Monoclinic BaSrPtO3 from first principles

The starting structure is a calculated one from the Alexandria database (agm005029830).

Method
Our DFT code relaxed the cell in HSE06, with our DFT code's soft PAW datasets, plane waves to 420 eV, Gaussian smearing of 0.02 eV. A copy was also relaxed with r2SCAN (our DFT code) and the machine-learned potential MACE-MPA-0.

Computing times, on virtual CPUs of a shared AMD EPYC server
Method | k-points | One run
HSE06 (our DFT code) | 7×7×4 | 71 s on 6 CPUs
r2SCAN (our DFT code) | 7×7×4 | 1.9 min on 1 CPU
r2SCAN+rVV10 (our DFT code) | 7×7×4 | 56 s on 1 CPU
DD-PBE0+SOC (our DFT code) | 4×4×2 | 3.2 min on 4 CPUs
MACE-MPA-0 | n/a | under 1 s on 1 CPU
One run is the wall time to compute the 12-atom cell from scratch, at fixed geometry with those k-points, plus any analysis of its bands, orbitals and charges, which differs between methods. One run of DD-PBE0+SOC (our DFT code) leaves out the run for its permittivity.

Spin-orbit coupling is left out of the properties listed below, though the crystal holds Pt.

Properties
Property | HSE06 | r2SCAN | MACE-MPA-0
Band gap (eV) | 2.12 | 0.88 | n/a
Formation energy (eV/atom) | −2.080 | −2.229 | −2.114
Volume per atom (Å³) | 16.33 | 16.45 | 16.93
Bulk modulus (GPa) | n/a | n/a | 90
Harmonic-mean hole mass (m_e) | n/a | 1.67 | n/a

LDA in the program VASP disagrees on the band gap, giving 0.25 eV. Local-orbital PBEsol in the program SIESTA disagrees on the band gap, giving 0.26 eV.

Stability
At 0 K, PBEsol in our DFT code finds it unstable, with imaginary vibration at the zone centre (down to 60i cm⁻¹).

Structure
The crystal is monoclinic (C2/m). Its primitive cell in POSCAR format:
BaSrPtO3
1.0
6.7652 -2.002 0.0131
6.7652 2.002 0.0131
-2.0994 0 7.23
O Sr Ba Pt
6 2 2 2
Direct
0.0004 0.0004 0.7171
0.9996 0.9996 0.2829
0.3412 0.3412 0.6606
0.6588 0.6588 0.3394
0.3429 0.3429 0.1818
0.6571 0.6571 0.8182
0.1476 0.1476 0.5715
0.8524 0.8524 0.4285
0.1447 0.1447 0.075
0.8553 0.8553 0.925
0.4996 0.4996 0.7441
0.5004 0.5004 0.2559